Relaxed structures: Ga8As5Sb3

In Ga8As5Sb3, one As atom in 10 (site 2 of 4) was replaced by S or Sn. All runs used one cell of 32 atoms, in which the atoms and the lattice relaxed.

Ga8As5Sb3 (P-4), relaxed in r2SCAN:
{"group": "P-4", "cell": {"a": 5.852, "c": 11.638}, "sites": [["As", "1a", 0, 0, 0], ["As", "1b", 0, 0, 0.5], ["As", "1d", 0.5, 0.5, 0.5], ["As", "2g", 0, 0.5, 0.745], ["Ga", "4h", 0.2263, 0.2526, 0.8728], ["Ga", "4h", 0.2409, 0.737, 0.6187], ["Sb", "1c", 0.5, 0.5, 0], ["Sb", "2g", 0, 0.5, 0.2534]]}

Ga8As5Sb3 (P-4), relaxed in PBEsol:
{"group": "P-4", "cell": {"a": 5.842, "c": 11.596}, "sites": [["As", "1a", 0, 0, 0], ["As", "1b", 0, 0, 0.5], ["As", "1d", 0.5, 0.5, 0.5], ["As", "2g", 0, 0.5, 0.7449], ["Ga", "4h", 0.2261, 0.2527, 0.8728], ["Ga", "4h", 0.2409, 0.7371, 0.6186], ["Sb", "1c", 0.5, 0.5, 0], ["Sb", "2g", 0, 0.5, 0.2532]]}

S substituting for As (site 2 of 4) in Ga8As5Sb3 (P-4), 1 in 10, relaxed in r2SCAN:
{"group": "I-4", "cell": {"a": 8.308, "c": 23.196}, "sites": [["As", "2b", 0, 0, 0.5], ["As", "4e", 0, 0, 0.2514], ["As", "4f", 0, 0.5, 0.0014], ["As", "8g", 0.2478, 0.7515, 0.1218], ["Ga", "8g", 0.0105, 0.2547, 0.9416], ["Ga", "8g", 0.0112, 0.2507, 0.4404], ["Ga", "8g", 0.0133, 0.7581, 0.6853], ["Ga", "8g", 0.0134, 0.7621, 0.1871], ["S", "2a", 0, 0, 0], ["Sb", "2c", 0, 0.5, 0.25], ["Sb", "2d", 0, 0.5, 0.75], ["Sb", "8g", 0.2479, 0.2491, 0.1229]]}

S substituting for As (site 2 of 4) in Ga8As5Sb3 (P-4), 1 in 10, relaxed in PBEsol:
{"group": "I-4", "cell": {"a": 8.292, "c": 23.111}, "sites": [["As", "2b", 0, 0, 0.5], ["As", "4e", 0, 0, 0.252], ["As", "4f", 0, 0.5, 0.0014], ["As", "8g", 0.2471, 0.7518, 0.1217], ["Ga", "8g", 0.0099, 0.2538, 0.9416], ["Ga", "8g", 0.0113, 0.2507, 0.4404], ["Ga", "8g", 0.0136, 0.7626, 0.1874], ["Ga", "8g", 0.0137, 0.7575, 0.6851], ["S", "2a", 0, 0, 0], ["Sb", "2c", 0, 0.5, 0.25], ["Sb", "2d", 0, 0.5, 0.75], ["Sb", "8g", 0.2474, 0.2493, 0.123]]}

Sn substituting for As (site 2 of 4) in Ga8As5Sb3 (P-4), 1 in 10, relaxed in r2SCAN:
{"group": "I-4", "cell": {"a": 8.289, "c": 23.54}, "sites": [["As", "2b", 0, 0, 0.5], ["As", "4e", 0, 0, 0.2463], ["As", "4f", 0, 0.5, 0.5003], ["As", "8g", 0.2447, 0.754, 0.624], ["Ga", "8g", 0.0107, 0.2511, 0.441], ["Ga", "8g", 0.0119, 0.7657, 0.6891], ["Ga", "8g", 0.013, 0.7578, 0.185], ["Ga", "8g", 0.0138, 0.2603, 0.9374], ["Sb", "2c", 0, 0.5, 0.25], ["Sb", "2d", 0, 0.5, 0.75], ["Sb", "8g", 0.246, 0.2484, 0.624], ["Sn", "2a", 0, 0, 0]]}

Sn substituting for As (site 2 of 4) in Ga8As5Sb3 (P-4), 1 in 10, relaxed in PBEsol:
{"group": "I-4", "cell": {"a": 8.271, "c": 23.462}, "sites": [["As", "2b", 0, 0, 0.5], ["As", "4e", 0, 0, 0.2459], ["As", "4f", 0, 0.5, 0.5003], ["As", "8g", 0.2444, 0.7541, 0.624], ["Ga", "8g", 0.0108, 0.2511, 0.4411], ["Ga", "8g", 0.0119, 0.7662, 0.6892], ["Ga", "8g", 0.013, 0.7575, 0.1848], ["Ga", "8g", 0.0138, 0.2603, 0.9374], ["Sb", "2c", 0, 0.5, 0.25], ["Sb", "2d", 0, 0.5, 0.75], ["Sb", "8g", 0.2456, 0.2484, 0.624], ["Sn", "2a", 0, 0, 0]]}
